Ba3MnIrO6 (R-3c)

The starting structure is that of Sr3CuIrO6 (C2/c), with Cu replaced by Mn, and Sr replaced by Ba.

Method
VASP relaxed the atoms and the lattice in PBE+U, with PBE PAW potentials (O, Mn_pv, Ba_sv_GW, Ir), a 520 eV cutoff, Gaussian smearing of 0.05 eV, U = 3.9 eV on Mn d and 3×3×3 k-points along the computed cell's own vectors. r2SCAN was run once at that geometry, with no U, from the same starting spins. The spins are collinear and spin–orbit coupling is left out, so no moment has an orbital part. An atom's moment is the part within a sphere round it, so the atoms' moments needn't add up to the cell's. In a test, such moments on V to Ni lay typically 0.2 to 0.4 μB from measured ordered moments.

Computing times, on virtual CPUs of a shared Intel Xeon server
Method | k-points | Work | Runs | Total CPU time
PBE+U (VASP) | 3×3×3 | 1 cell of 22 atoms, relaxed | 5 | 91 min
r2SCAN (VASP) | 3×3×3 | 1 cell of 22 atoms, fixed geometry | 1 | 34 min
A total includes any relaxation, mostly from another method's geometry, and further runs for band edges, spin states, other properties or references, whose cells and meshes can differ.

In a metal, r2SCAN tends to overstate moments. The PBE+U formation energy is against the pure elements, each relaxed by the same method but with no U on Mn. It includes the fitted corrections of Wang et al. (2021) that the Materials Project uses: −0.687 eV for each O and −1.668 eV for each Mn. In a test on known compounds, such values lay typically 0.05 eV per atom from measured enthalpies, and over 0.18 in one case of ten. It doesn't show whether the crystal is stable against other compounds.

Structure
The crystal is trigonal, R-3c (No. 167, hexagonal axes), with a = 10.202 Å, c = 11.637 Å. These and the sites are of the conventional cell, and the computed one has 22 atoms.

Element | Site | Position | Spin moment in PBE+U (μB) | Spin moment in r2SCAN (μB)
O | 36f | 0.1634, 0.0162, 0.1128 | −0.03 | −0.02
Mn | 6a | 0, 0, 1/4 | 4.51 | 4.32
Ba | 18e | 0, 0.3620, 1/4 | 0.00 | 0.00
Ir | 6b | 0, 0, 0 | −0.48 | −0.42

Results
Property | Method and value
Net spin moment of the 22-atom cell | PBE+U gives 8.00 μB, r2SCAN gives 8.00 μB
Formation energy | PBE+U gives −2.432 eV/atom
Volume | PBE+U gives 15.89 Å³ per atom

In PBE+U the state given has antiparallel spins that don't cancel, and no gap or one of under 0.1 eV. Its spins started with sizes of 5 μB on Mn and 1 μB on Ir. The crystal was first relaxed from a start with parallel spins, and two other patterns of signs were then tried at that geometry. Both ended with much the same moments as the first. An order that wasn't tried may lie lower. The relaxation kept the symmetry of the atoms and their starting spins. Any distortions of under 0.02 Å were then averaged out. The crystal started in the space group C2/c and ended in R-3c.